Relaxed structures: SnO

In SnO, every Sn atom was replaced by Ni, Cu, Zn or Pb. Each began in the structure of SnO, and the atoms and the lattice relaxed within its symmetry.

ZnO (P4/mmm), unstable to distortion according to a learned potential, relaxed in rev-vdW-DF2 (VASP):
{"group": "P4/mmm", "cell": {"a": 2.841, "c": 3.577}, "sites": [["O", "1a", 0, 0, 0], ["Zn", "1c", 0.5, 0.5, 0]]}

NiO (P4/mmm), held on the lattice of SnO, spin-polarized, relaxed in rev-vdW-DF2 (VASP):
{"group": "P4/mmm", "cell": {"a": 2.719, "c": 4.845}, "sites": [["Ni", "1c", 0.5, 0.5, 0], ["O", "1a", 0, 0, 0]]}
